Relaxed structures: Ir8SeO15

A second Se atom was put on O sites at different distances from the first, in Se-doped IrO2. All runs used one cell of 24 atoms, in which the atoms and the lattice relaxed.

Ir8SeO15 (R3), relaxed in r2SCAN:
{"group": "R3", "cell": {"a": 7.157, "c": 16.603}, "sites": [["Ir", "3a", 0, 0, 0.5014], ["Ir", "3a", 0, 0, 0.9979], ["Ir", "9b", 0.0074, 0.504, 0.0004], ["Ir", "9b", 0.1753, 0.8233, 0.8328], ["O", "3a", 0, 0, 0.1798], ["O", "3a", 0, 0, 0.3269], ["O", "3a", 0, 0, 0.6849], ["O", "9b", 0.0241, 0.2568, 0.4423], ["O", "9b", 0.0377, 0.2758, 0.9431], ["O", "9b", 0.1018, 0.7041, 0.2252], ["O", "9b", 0.1028, 0.696, 0.7221], ["Se", "3a", 0, 0, 0.8114]]}

Ir8SeO15 (R3), relaxed in PBEsol:
{"group": "R3", "cell": {"a": 7.13, "c": 16.529}, "sites": [["Ir", "3a", 0, 0, 0.5013], ["Ir", "3a", 0, 0, 0.9975], ["Ir", "9b", 0.0065, 0.5036, 0.0005], ["Ir", "9b", 0.1756, 0.8228, 0.8328], ["O", "3a", 0, 0, 0.1806], ["O", "3a", 0, 0, 0.3276], ["O", "3a", 0, 0, 0.6835], ["O", "9b", 0.024, 0.2573, 0.4424], ["O", "9b", 0.0372, 0.2756, 0.943], ["O", "9b", 0.102, 0.7039, 0.225], ["O", "9b", 0.1026, 0.6957, 0.7219], ["Se", "3a", 0, 0, 0.8124]]}

Ir4SeO7 (R-3), close pair, relaxed in r2SCAN:
{"group": "R-3", "cell": {"a": 7.356, "c": 16.572}, "sites": [["Ir", "6c", 0, 0, 0.2503], ["Ir", "18f", 0.0227, 0.5119, 0.7495], ["O", "6c", 0, 0, 0.0744], ["O", "18f", 0.0272, 0.2551, 0.1936], ["O", "18f", 0.0436, 0.2815, 0.6939], ["Se", "6c", 0, 0, 0.4278]]}

Ir4SeO7 (R-3), close pair, relaxed in PBEsol:
{"group": "R-3", "cell": {"a": 7.337, "c": 16.436}, "sites": [["Ir", "6c", 0, 0, 0.2512], ["Ir", "18f", 0.023, 0.5122, 0.7499], ["O", "6c", 0, 0, 0.0748], ["O", "18f", 0.0265, 0.2556, 0.1943], ["O", "18f", 0.0427, 0.2809, 0.6939], ["Se", "6c", 0, 0, 0.4266]]}

Ir4SeO7 (P1), middle pair, relaxed in r2SCAN:
24
Lattice="-4.8773 0.0082 -4.8865 0.1754 5.05 -5.0647 0.1815 -5.0455 -5.0652" pbc="T T T"
O -3.81 -0.812 -13.298
O -3.961 -1.81 -10.782
O -3.918 3.377 -10.694
Se -2.757 0.557 -10.598
O -1.524 -0.604 -9.441
Se -2.866 -3.131 -8.155
O -4.078 -0.732 -8.152
O -3.011 1.811 -8.203
Ir -2.32 0.051 -7.478
Ir -4.763 2.524 -7.467
Ir 0.197 2.556 -7.513
O -1.627 -1.831 -6.861
O -0.587 0.749 -6.794
O -1.535 3.19 -6.826
O -3.068 0.765 -5.755
Ir -2.323 2.549 -5.099
Ir 0.079 -0.055 -5.022
Ir -2.319 -2.449 -4.903
Ir -4.825 0.041 -4.899
O -1.653 -0.705 -4.264
O -0.575 1.76 -4.337
O -0.613 -3.253 -4.225
Ir -2.328 -0.12 -2.474
O -0.6 0.765 -1.761

Ir4SeO7 (P1), middle pair, relaxed in PBEsol:
24
Lattice="-4.8545 0.0092 -4.8609 0.1804 5.0317 -5.045 0.1847 -5.0233 -5.0416" pbc="T T T"
O -3.785 -0.806 -13.234
O -3.936 -1.793 -10.728
Se -2.75 0.571 -10.563
O -3.893 3.368 -10.641
O -1.489 -0.61 -9.381
O -2.996 1.8 -8.173
Se -2.853 -3.122 -8.124
O -4.053 -0.73 -8.111
Ir 0.201 2.545 -7.478
Ir -2.299 0.046 -7.449
Ir -4.743 2.517 -7.427
O -1.606 -1.809 -6.82
O -0.577 0.745 -6.767
O -1.527 3.17 -6.801
O -3.051 0.765 -5.731
Ir -2.305 2.548 -5.079
Ir 0.079 -0.052 -5
Ir -2.303 -2.428 -4.884
Ir -4.806 0.044 -4.864
O -0.574 1.757 -4.318
O -0.604 -3.239 -4.208
O -1.643 -0.697 -4.246
Ir -2.314 -0.128 -2.464
O -0.597 0.765 -1.751

Ir4SeO7 (P1), far pair, relaxed in r2SCAN:
24
Lattice="-5.0595 0.1854 -5.0634 -0.0105 5.2408 -5.2386 0.0017 -4.8762 -4.8735" pbc="T T T"
O -4.4 -0.229 -13.259
O -4.315 3.747 -10.949
O -4.26 -1.416 -10.817
O -3.254 1.097 -10.806
Ir -2.574 2.876 -10.162
Ir -5.029 0.283 -10.037
O -1.746 -0.401 -9.415
O -3.305 2.062 -8.416
O -4.431 -0.371 -8.27
Se -3.075 -2.841 -8.113
Ir -2.645 0.263 -7.692
Ir -5.039 2.756 -7.681
Ir -2.472 5.267 -7.696
Se -0.634 0.867 -6.97
O -1.833 3.54 -7.003
O -1.924 -1.663 -6.893
O -3.347 0.977 -5.911
Ir -2.48 2.76 -5.269
Ir -0.006 -4.824 -4.905
O -0.692 1.904 -4.35
O -0.815 -3.071 -4.216
O -1.764 -0.641 -4.244
Ir -0.032 -2.306 -2.419
O -0.748 0.841 -1.738

Ir4SeO7 (P1), far pair, relaxed in PBEsol:
24
Lattice="-5.0391 0.1914 -5.0437 -0.0125 5.2246 -5.223 0.003 -4.8514 -4.8492" pbc="T T T"
O -4.372 -0.227 -13.213
O -4.292 3.744 -10.906
O -4.243 -1.398 -10.775
O -3.244 1.105 -10.769
Ir -2.562 2.879 -10.133
Ir -5.009 0.293 -9.993
O -1.736 -0.39 -9.376
O -3.297 2.063 -8.39
O -4.421 -0.355 -8.231
Se -3.075 -2.836 -8.095
Ir -2.638 0.265 -7.663
Ir -5.022 2.759 -7.651
Ir -2.468 5.246 -7.673
O -1.832 3.531 -6.983
Se -0.636 0.879 -6.937
O -1.895 -1.636 -6.843
O -3.331 0.975 -5.889
Ir -2.467 2.751 -5.259
Ir 0 -4.8 -4.872
O -0.694 1.902 -4.334
O -0.811 -3.051 -4.195
O -1.756 -0.635 -4.228
Ir -0.035 -2.284 -2.407
O -0.75 0.847 -1.725
